YAg4Ga (F-43m)

This crystal was derived from YAg4In (F-43m) by replacing In by Ga.

We optimised the atoms and lattice with plane-wave r2SCAN in our DFT code, keeping the symmetry. For comparison we relaxed it with PBEsol (our DFT code), the machine-learned potential SevenNet-l3i5 and SCAN+rVV10 (VASP).

Computing times, on virtual CPUs of a shared AMD EPYC server
Method | k-points | One run
r2SCAN (our DFT code) | 9×9×9 | 60 s on 1 CPU
r2SCAN (VASP) | 9×9×9 | not given
PBEsol (our DFT code) | 9×9×9 | 39 s on 1 CPU
revTPSS (VASP) | 9×9×9 | not given
SCAN+rVV10 (VASP) | 9×9×9 | not given
HSE06 (VASP) | 8×8×8 | not given
SevenNet-l3i5 | n/a | under 1 s on 1 CPU
One run is the wall time to compute the 6-atom cell from scratch, at fixed geometry with those k-points, plus any analysis of its bands, orbitals and charges, which differs between methods. HSE06 (VASP) takes its exact exchange from every second k-point along each axis.

SCAN+rVV10 is the meta-GGA SCAN with nonlocal correlation for dispersion forces.

Cubic, F-43m (No. 216), with a = 7.751 Å
Y 4a (0, 0, 0)
Ag 16e (0.125, 0.125, 0.625)
Ga 4c (1/4, 1/4, 1/4)

Property | r2SCAN | PBEsol | SevenNet-l3i5 | SCAN+rVV10
Formation energy (eV/atom) | −0.161 | −0.190 | −0.177 | −0.190
Volume per atom (Å³) | 19.40 | 18.87 | 20.51 | 18.91
Bulk modulus (GPa) | n/a | 98 | 80 | n/a
Shear modulus (GPa) | n/a | 38 | 19 | n/a
Debye temperature from elasticity (K) | n/a | 262 | 192 | n/a
Highest TO phonon at Γ (cm⁻¹) | n/a | 268 | 233 | n/a

It has no band gap in r2SCAN. It has none in HSE06 either.

At 0 K, PBEsol finds a vibration that is very soft or unstable.